Relaxed structures: Ga2Al2GeO8

A uniaxial stress strained Ga2Al2GeO8 along [001]. Positive strain is tensile. Indices refer to the conventional cell of the ordered crystal (C2/m). The atoms and the rest of the lattice relaxed, so that the only stress is the imposed one.

Ga2Al2GeO8 (C2/m), -1% uniaxial strain along [001], relaxed in PBEsol (Quantum ESPRESSO):
{"group": "C2/m", "cell": {"a": 11.916, "b": 2.955, "c": 9.194, "beta": 124.52}, "sites": [["Al", "4i", 0.2444, 0, 0.6373], ["Ga", "4i", 0.0377, 0.5, 0.7133], ["Ge", "2a", 0, 0, 0], ["O", "4i", 0.0663, 0.5, 0.9319], ["O", "4i", 0.1147, 0, 0.6895], ["O", "4i", 0.1494, 0.5, 0.4653], ["O", "4i", 0.1597, 0, 0.2225]]}

Ga2Al2GeO8 (C2/m), +1% uniaxial strain along [001], relaxed in PBEsol (Quantum ESPRESSO):
{"group": "C2/m", "cell": {"a": 11.905, "b": 2.945, "c": 9.38, "beta": 125.34}, "sites": [["Al", "4i", 0.243, 0, 0.6347], ["Ga", "4i", 0.0404, 0.5, 0.7189], ["Ge", "2a", 0, 0, 0], ["O", "4i", 0.0686, 0.5, 0.935], ["O", "4i", 0.1161, 0, 0.6918], ["O", "4i", 0.1483, 0.5, 0.4641], ["O", "4i", 0.1589, 0, 0.2246]]}

Ga2Al2GeO8 (C2/m), +2% uniaxial strain along [001], relaxed in PBEsol (Quantum ESPRESSO):
{"group": "C2/m", "cell": {"a": 11.9, "b": 2.94, "c": 9.473, "beta": 125.74}, "sites": [["Al", "4i", 0.2423, 0, 0.6335], ["Ga", "4i", 0.0418, 0.5, 0.7217], ["Ge", "2a", 0, 0, 0], ["O", "4i", 0.0698, 0.5, 0.9365], ["O", "4i", 0.1169, 0, 0.6931], ["O", "4i", 0.1477, 0.5, 0.4636], ["O", "4i", 0.1585, 0, 0.2256]]}

Ga2Al2GeO8 (C2/m), +2% uniaxial strain along [001], other dimensions held, relaxed in PBEsol (Quantum ESPRESSO):
{"group": "C2/m", "cell": {"a": 11.988, "b": 2.95, "c": 9.473, "beta": 125.47}, "sites": [["Al", "4i", 0.2427, 0, 0.6349], ["Ga", "4i", 0.0397, 0.5, 0.7186], ["Ge", "2a", 0, 0, 0], ["O", "4i", 0.0667, 0.5, 0.9332], ["O", "4i", 0.1154, 0, 0.6916], ["O", "4i", 0.1486, 0.5, 0.4641], ["O", "4i", 0.1596, 0, 0.2243]]}
